Relaxed structures: TaWSSe3

One point defect at a time was put into TaWSSe3: Ta vacancy; W vacancy; Ta-on-W antisite. The perfect cell has 24 atoms. Its lattice was held, and the atoms relaxed.

A neutral Ta vacancy in TaWSSe3 (P3m1), 24-atom cell, relaxed in PBE+D3(BJ) (VASP):
{"group": "P3m1", "cell": {"a": 6.638, "c": 12.543}, "sites": [["S", "1a", 0, 0, 0.8767], ["S", "3d", 0.5003, 0.0005, 0.877], ["Se", "1a", 0, 0, 0.6233], ["Se", "1c", "2/3", "1/3", 0.1155], ["Se", "1c", "2/3", "1/3", 0.3795], ["Se", "3d", 0.1661, 0.3322, 0.3845], ["Se", "3d", 0.1664, 0.3328, 0.1104], ["Se", "3d", 0.5001, 0.0002, 0.623], ["Ta", "3d", 0.0139, 0.507, 0.2473], ["W", "1c", "2/3", "1/3", 0.7575], ["W", "3d", 0.1668, 0.3336, 0.7576]]}

A neutral W vacancy in TaWSSe3 (P3m1), 24-atom cell, relaxed in PBE+D3(BJ) (VASP):
{"group": "P3m1", "cell": {"a": 6.638, "c": 12.543}, "sites": [["S", "1b", "1/3", "2/3", 0.8769], ["S", "3d", 0.3311, 0.1656, 0.8741], ["Se", "1a", 0, 0, 0.1116], ["Se", "1a", 0, 0, 0.3837], ["Se", "1b", "1/3", "2/3", 0.632], ["Se", "3d", 0.0018, 0.5009, 0.3844], ["Se", "3d", 0.3458, 0.1729, 0.6202], ["Se", "3d", 0.5001, 0.0003, 0.109], ["Ta", "1b", "1/3", "2/3", 0.2457], ["Ta", "3d", 0.336, 0.168, 0.2474], ["W", "3d", 0.508, 0.016, 0.7627]]}

A neutral Ta-on-W antisite in TaWSSe3 (P3m1), 24-atom cell, relaxed in PBE+D3(BJ) (VASP):
{"group": "P3m1", "cell": {"a": 6.638, "c": 12.543}, "sites": [["S", "1c", "2/3", "1/3", 0.876], ["S", "3d", 0.1639, 0.3278, 0.8777], ["Se", "1b", "1/3", "2/3", 0.1105], ["Se", "1b", "1/3", "2/3", 0.3845], ["Se", "1c", "2/3", "1/3", 0.6237], ["Se", "3d", 0.165, 0.3299, 0.6223], ["Se", "3d", 0.3333, 0.1666, 0.11], ["Se", "3d", 0.3335, 0.1667, 0.3847], ["Ta", "1b", "1/3", "2/3", 0.7587], ["Ta", "1c", "2/3", "1/3", 0.2472], ["Ta", "3d", 0.1666, 0.3332, 0.2475], ["W", "3d", 0.3325, 0.1662, 0.7576]]}
